Computed properties of In2GeO (R-3m)

This crystal was modelled from Al2CO (R-3m) by replacing Al by In, then replacing C by Ge.

Structure relaxed by r2SCAN in our DFT code. Relaxed separately: the hybrid HSE06 (our DFT code) and PBEsol (our DFT code).

Computing times, on virtual CPUs of a shared AMD EPYC server
Method | k-points | One run
r2SCAN (our DFT code) | 10×10×10 | 2 min on 1 CPU
PBEsol (our DFT code) | 10×10×10 | 62 s on 1 CPU
r2SCAN (our DFT code, second run) | 10×10×10 | 66 s on 1 CPU
HSE06 (our DFT code) | 8×8×8 | 52 s on 12 CPUs
One run is the wall time to compute the 8-atom cell from scratch, at fixed geometry with those k-points, plus any analysis of its bands, orbitals and charges, which differs between methods.

An atom moved by 1.3 Å as the cell relaxed, so its bonds may not be those that it was built with. The cell's proportions changed by 58% as it relaxed. A machine-learned potential finds that this structure, once disturbed, distorts and gains at least 31 meV per atom. HSE06 tends to make a metal's bands too wide and its moments too large, so a GGA is often nearer to measurement. The density of states is a broadened average over interpolated bands, and can be 20% or more from the value at the Fermi level itself.

The crystal is trigonal (R-3m). Its primitive cell in fractional coordinates:
a, b, c = 3.219, 3.219, 17.618 Å; α, β, γ = 95.24°, 95.24°, 60°
Ge 0.1215 0.1215 0.3646
Ge 0.8785 0.8785 0.6354
O 0.3119 0.3119 0.9358
O 0.6881 0.6881 0.0642
In 0 0 0
In 0.5 0.5 0.5
In 0.2693 0.2693 0.8079
In 0.7307 0.7307 0.1921

Property | Method and value
Formation energy (eV/atom) | r2SCAN gives −0.549, HSE06 gives −0.480, PBEsol gives −0.530
Volume per atom (Å³) | r2SCAN gives 19.66, HSE06 gives 19.31, PBEsol gives 18.87
Density of states at E_F (states/eV per atom) | r2SCAN gives 0.25, HSE06 gives 0.21, PBEsol gives 0.32
Highest phonon at Γ (cm⁻¹) | r2SCAN gives 579, HSE06 gives 577, PBEsol gives 546

It has no band gap in r2SCAN, and the states at the Fermi level are mainly Ge p and In p. It has none in HSE06 either. With 14×14×14 k-points in place of 10×10×10, r2SCAN gives a density of states at E_F of 0.29 states/eV per atom. BEEF-vdW in the program VASP disagrees on the volume per atom, giving 21.04 Å³.

At 0 K, r2SCAN finds it unstable, with imaginary vibration at the zone centre (down to 26i cm⁻¹).